Mg5ZnAl4N8 (P1)

Mg5ZnAl4N8 was modelled from Mg3Al2N4 (C2/c) by replacing 16.7% of the Mg by Zn in an ordered pattern.

Structure relaxed by r2SCAN in the program VASP. Also run on that structure: the hybrid HSE06@PBE (GPAW). Relaxed separately: PBEsol (VASP).

Computing times, on virtual CPUs of a shared server
Method | k-points | One run
r2SCAN (VASP) | 4×4×4 | not given
r2SCAN (GPAW) | 4×4×4 | 26 min on 8 CPUs
PBEsol (VASP) | 4×4×4 | not given
HSE06@PBE (GPAW) | 2×2×3 | 2.6 min on 4 CPUs
One run is the wall time to compute the 18-atom cell from scratch, at fixed geometry with those k-points, plus any analysis of its bands, orbitals and charges, which differs between methods.

Property | r2SCAN | HSE06@PBE | PBEsol
Band gap (eV) | 3.05 | 3.72 | 2.39
Formation energy (eV/atom) | −1.101 | n/a | −0.969
Volume per atom (Å³) | 11.02 | n/a | 11.07
Harmonic-mean electron mass (m_e) | 0.287 | n/a | 0.263

In r2SCAN the gap is indirect; the valence edge is mainly N p.

At 0 K, the machine-learned potential PET-OMAD-S+D3(BJ) finds no imaginary vibration in a supercell of 36 atoms.

The crystal is triclinic, P1 (No. 1), with a = 5.490 Å, b = 6.258 Å, c = 6.261 Å, α = 67.2°, β = 89.1°, γ = 89.3°. Its sites are N (0.416, 0.026, 0.706), (0.083, 0.302, 0.977), (0.580, 0.967, 0.283), (0.924, 0.724, 0.030), (0.071, 0.729, 0.535), (0.431, 0.456, 0.270), (0.924, 0.274, 0.467), (0.575, 0.540, 0.731); Zn (0.039, 0.984, 0.725); Mg (0.461, 0.267, 0.017), (0.966, 0.982, 0.201), (0.536, 0.783, 0.013), (0.246, 0.381, 0.618), (0.745, 0.592, 0.414); Al (0.395, 0.805, 0.562), (0.104, 0.440, 0.196), (0.609, 0.183, 0.441), (0.894, 0.565, 0.814).